Relaxed structures: CsCeS2

Films of CsCeS2 with (11-20) faces were cut to different thicknesses. Each has the bulk's composition, and bare surfaces. The in-plane lattice was held at the bulk's, and all atoms relaxed.

CsCeS2 (R-3m), spin-polarized, relaxed in r2SCAN (GPAW):
{"group": "R-3m", "cell": {"a": 4.268, "c": 24.224}, "sites": [["Ce", "3b", 0, 0, 0.5], ["Cs", "3a", 0, 0, 0], ["S", "6c", 0, 0, 0.2286]]}

The (11-20) surface of CsCeS2 (R-3m), 4.2 Å film, spin-polarized, relaxed in PBEsol (VASP):
8
Lattice="8.2951 0 0 -2.1062 6.9267 0 0 0 15.09" pbc="T T F"
Cs -1.053 3.463 6.189
S 1.989 1.561 6.522
S 4.2 5.366 6.522
Ce 4.148 0 7.093
Ce 3.094 3.463 7.997
S 5.253 1.902 8.568
S 0.936 5.024 8.568
Cs 0 0 8.901

The (11-20) surface of CsCeS2 (R-3m), 4.2 Å film, spin-polarized, relaxed in r2SCAN (VASP):
8
Lattice="8.4356 -0.019 0 -2.1577 7.0959 0 0 0 15.09" pbc="T T F"
Cs -1.079 3.548 6.16
S 2.032 1.566 6.507
S 4.246 5.511 6.507
Ce 4.218 -0.009 7.128
Ce 3.139 3.538 7.962
S 5.325 1.963 8.583
S 0.953 5.114 8.583
Cs 0 0 8.93
